Crystal record: Y2NiGa (P4/mmm)

Y2NiGa was modelled from Y2NiZn (P4/mmm) by replacing Zn by Ga.

Structure relaxed by PBEsol in our DFT code. Relaxed separately: the machine-learned potential MACE-MPA-0.

Computing times, on virtual CPUs of a shared AMD EPYC server
Method | k-points | One run
PBEsol (our DFT code) | 11×11×5 | 19 s on 1 CPU
r2SCAN (our DFT code) | 11×11×5 | 29 s on 1 CPU
rMS-RPBEl (VASP) | 11×11×5 | not given
HSE06 (our DFT code) | 9×9×4 | 52 s on 2 CPUs
HISS (our DFT code) | 9×9×4 | 43 s on 2 CPUs
MACE-MPA-0 | n/a | under 1 s on 1 CPU
PBEsol+DMFT (w2dynamics) | 14×14×8 | not given
One run is the wall time to compute the 4-atom cell from scratch, at fixed geometry with those k-points, plus any analysis of its bands, orbitals and charges, which differs between methods. DMFT's k-points and times are for primitive cells, which can have fewer atoms, and one run covers its bands and all the iterations of its loop.

The properties listed below are for a state with no moment on Ni. The plasma energy is the unscreened one, from the bands' slopes on the Fermi surface, which was sampled on a fine grid of its own, and not on the k-mesh. It is not the plasmon's energy, which is shifted by transitions between bands. Among metals that have been measured, Drude fits to optical data mostly come within 10% of such values for simple and noble metals. They are up to about 40% lower for transition metals and their compounds, and lower still for strongly correlated ones. The mean over directions is a root mean square. The product ρλ of resistivity and mean free path follows from the Fermi surface alone, which was sampled on a fine grid of its own, and not on the k-mesh. It assumes one mean free path λ for all electrons, and gives neither ρ nor λ by itself. The smaller it is, the less resistivity a thin film's or wire's surfaces add. As a guide to real films it is rough: among metals that have been measured, fits to resistivity against thickness match it for some, and are larger for most, at times tenfold. The mean over directions is a harmonic one, and can be far from the value in any one direction: here the values in the basal plane and along c differ by a factor of up to 1.5.

The crystal is tetragonal (P4/mmm). Its primitive cell in extended XYZ format, in Å:
4
Lattice="3.4026 0 0 0 3.4026 0 0 0 7.0127" pbc="T T T"
Ni 1.701 1.701 0
Ga 1.701 1.701 3.506
Y 0 0 1.627
Y 0 0 5.385

At 0 K, PBEsol finds an imaginary vibration in a supercell of 128 atoms, which may only come from too few k-points, though PBEsol in the program VASP finds no imaginary vibration at the zone centre.

Property | Method and value
Formation energy (eV/atom) | PBEsol gives −0.495, MACE-MPA-0 gives −0.491
Volume per atom (Å³) | PBEsol gives 20.30, MACE-MPA-0 gives 21.36
Drude plasma energy (mean over directions), in eV | PBEsol gives 3.64
Resistivity times mean free path, ρλ (mean over directions), in 10⁻¹⁶ Ω m² | PBEsol gives 16.0

It has no band gap in PBEsol, and the states at the Fermi level are mainly Y d and Ni d. It has none in HSE06 or HISS either. Dynamical mean-field theory (PBEsol+DMFT in w2dynamics; U = 8.5 eV and J = 0.93 eV on Ni d) describes the paramagnet at 600 K. Such results depend on U and J. The paramagnet is a Fermi liquid. It has a mass enhancement of 1.1 and no large unscreened d moment.